Relaxed structures: MoW3S8

In MoW3S8, every Mo atom was replaced by V or Nb. Each began in the structure of MoW3S8, and the atoms and the lattice relaxed within its symmetry.

NbW3S8 (Imm2), relaxed in PBE+D3(BJ) (VASP):
{"group": "Imm2", "cell": {"a": 3.191, "b": 23.966, "c": 5.533}, "sites": [["Nb", "2b", 0, 0.5, 0.6706], ["S", "4d", 0, 0.0664, 0.3376], ["S", "4d", 0, 0.185, 0.6665], ["S", "4d", 0, 0.315, 0.6667], ["S", "4d", 0, 0.435, 0.3289], ["W", "2a", 0, 0, 0.6632], ["W", "4d", 0, 0.25, 0.3334]]}
